Relaxed structures: Pt3NiGeSi3

Hydrostatic pressure was applied to Pt3NiGeSi3. The atoms and the lattice relaxed at each pressure.

Pt3NiGeSi3 (Pm), relaxed in PBEsol (VASP):
{"group": "Pm", "cell": {"a": 5.455, "b": 3.574, "c": 5.951, "beta": 90.14}, "sites": [["Ge", "1a", 0.1864, 0, 0.422], ["Ni", "1a", 0.5047, 0, 0.704], ["Pt", "1a", 0.999, 0, 0.8051], ["Pt", "1b", 0.5073, 0.5, 0.3116], ["Pt", "1b", 0, 0.5, 0.1805], ["Si", "1a", 0.6705, 0, 0.073], ["Si", "1b", 0.3297, 0.5, 0.9048], ["Si", "1b", 0.8023, 0.5, 0.5988]]}

Pt3NiGeSi3 (Pm), relaxed in PBE (CP2K):
{"group": "Pm", "cell": {"a": 5.516, "b": 3.608, "c": 6.039, "beta": 90.23}, "sites": [["Ge", "1a", 0.187, 0, 0.4219], ["Ni", "1a", 0.5023, 0, 0.7083], ["Pt", "1a", 0.9959, 0, 0.8032], ["Pt", "1b", 0.0023, 0.5, 0.1786], ["Pt", "1b", 0.5111, 0.5, 0.3096], ["Si", "1a", 0.6723, 0, 0.0731], ["Si", "1b", 0.3285, 0.5, 0.9062], ["Si", "1b", 0.8006, 0.5, 0.5992]]}

Pt3NiGeSi3 (Pm), at 4 GPa, relaxed in PBEsol (VASP):
{"group": "Pm", "cell": {"a": 5.422, "b": 3.55, "c": 5.905, "beta": 90.08}, "sites": [["Ge", "1a", 0.1851, 0, 0.4224], ["Ni", "1a", 0.5064, 0, 0.7019], ["Pt", "1a", 0.0008, 0, 0.8066], ["Pt", "1b", 0.5055, 0.5, 0.3128], ["Pt", "1b", 0.9983, 0.5, 0.1809], ["Si", "1a", 0.6685, 0, 0.0724], ["Si", "1b", 0.3315, 0.5, 0.9043], ["Si", "1b", 0.8038, 0.5, 0.5986]]}

Pt3NiGeSi3 (Pm), at 4 GPa, relaxed in PBE (CP2K):
{"group": "Pm", "cell": {"a": 5.479, "b": 3.58, "c": 5.985, "beta": 90.17}, "sites": [["Ge", "1a", 0.1856, 0, 0.4224], ["Ni", "1a", 0.5045, 0, 0.7058], ["Pt", "1a", 0.9981, 0, 0.8049], ["Pt", "1b", 0.0001, 0.5, 0.1793], ["Pt", "1b", 0.5088, 0.5, 0.311], ["Si", "1a", 0.6699, 0, 0.0724], ["Si", "1b", 0.3304, 0.5, 0.9057], ["Si", "1b", 0.8025, 0.5, 0.5985]]}

Pt3NiGeSi3 (Pm), at 8 GPa, relaxed in PBEsol (VASP):
{"group": "Pm", "cell": {"a": 5.391, "b": 3.528, "c": 5.864, "beta": 90.05}, "sites": [["Ge", "1a", 0.184, 0, 0.4228], ["Ni", "1a", 0.5078, 0, 0.7001], ["Pt", "1a", 0.0024, 0, 0.8078], ["Pt", "1b", 0.5039, 0.5, 0.3138], ["Pt", "1b", 0.9969, 0.5, 0.1812], ["Si", "1a", 0.6669, 0, 0.0719], ["Si", "1b", 0.3332, 0.5, 0.9038], ["Si", "1b", 0.8049, 0.5, 0.5985]]}

Pt3NiGeSi3 (Pm), at 8 GPa, relaxed in PBE (CP2K):
{"group": "Pm", "cell": {"a": 5.444, "b": 3.555, "c": 5.937, "beta": 90.11}, "sites": [["Ge", "1a", 0.1843, 0, 0.423], ["Ni", "1a", 0.5067, 0, 0.703], ["Pt", "1a", 0.0001, 0, 0.8065], ["Pt", "1b", 0.5068, 0.5, 0.3122], ["Pt", "1b", 0.9984, 0.5, 0.1801], ["Si", "1a", 0.6678, 0, 0.0717], ["Si", "1b", 0.3321, 0.5, 0.9051], ["Si", "1b", 0.8039, 0.5, 0.5984]]}

Pt3NiGeSi3 (Pm), at 16 GPa, relaxed in PBEsol (VASP):
{"group": "Pm", "cell": {"a": 5.336, "b": 3.489, "c": 5.796, "beta": 90.01}, "sites": [["Ge", "1a", 0.182, 0, 0.5767], ["Ni", "1a", 0.5102, 0, 0.3026], ["Pt", "1a", 0.0051, 0, 0.1902], ["Pt", "1b", 0.5015, 0.5, 0.6847], ["Pt", "1b", 0.9945, 0.5, 0.8184], ["Si", "1a", 0.6642, 0, 0.929], ["Si", "1b", 0.3359, 0.5, 0.097], ["Si", "1b", 0.8065, 0.5, 0.4014]]}

Pt3NiGeSi3 (Pm), at 16 GPa, relaxed in PBE (CP2K):
{"group": "Pm", "cell": {"a": 5.384, "b": 3.512, "c": 5.861, "beta": 90.04}, "sites": [["Ge", "1a", 0.1823, 0, 0.4236], ["Ni", "1a", 0.5092, 0, 0.6998], ["Pt", "1a", 0.0031, 0, 0.8087], ["Pt", "1b", 0.5039, 0.5, 0.3139], ["Pt", "1b", 0.9958, 0.5, 0.1807], ["Si", "1a", 0.6648, 0, 0.0707], ["Si", "1b", 0.3351, 0.5, 0.9042], ["Si", "1b", 0.8059, 0.5, 0.5982]]}
